Relaxed structures: Ti5Nb2N7

In Ti5Nb2N7, every Ti atom was replaced by Zr or Hf. Each began in the structure of Ti5Nb2N7, and the atoms and the lattice relaxed within its symmetry.

Ti5Nb2N7 (C2/m), relaxed in PBE:
{"group": "C2/m", "cell": {"a": 10.065, "b": 3.034, "c": 9.16, "beta": 95.32}, "sites": [["N", "2c", 0, 0, 0.5], ["N", "4i", 0.0726, 0.5, 0.7888], ["N", "4i", 0.1425, 0, 0.0698], ["N", "4i", 0.2058, 0.5, 0.3436], ["Nb", "4i", 0.151, 0.5, 0.5703], ["Ti", "2b", 0, 0.5, 0], ["Ti", "4i", 0.0703, 0, 0.2781], ["Ti", "4i", 0.214, 0, 0.8604]]}

Hf5Nb2N7 (C2/m), held on the lattice of Ti5Nb2N7, relaxed in PBE:
{"group": "C2/m", "cell": {"a": 10.065, "b": 3.034, "c": 9.16, "beta": 95.32}, "sites": [["Hf", "2b", 0, 0.5, 0], ["Hf", "4i", 0.0702, 0, 0.29], ["Hf", "4i", 0.2127, 0, 0.8561], ["N", "2c", 0, 0, 0.5], ["N", "4i", 0.0707, 0.5, 0.7822], ["N", "4i", 0.1435, 0, 0.0735], ["N", "4i", 0.2122, 0.5, 0.3531], ["Nb", "4i", 0.1504, 0.5, 0.5688]]}
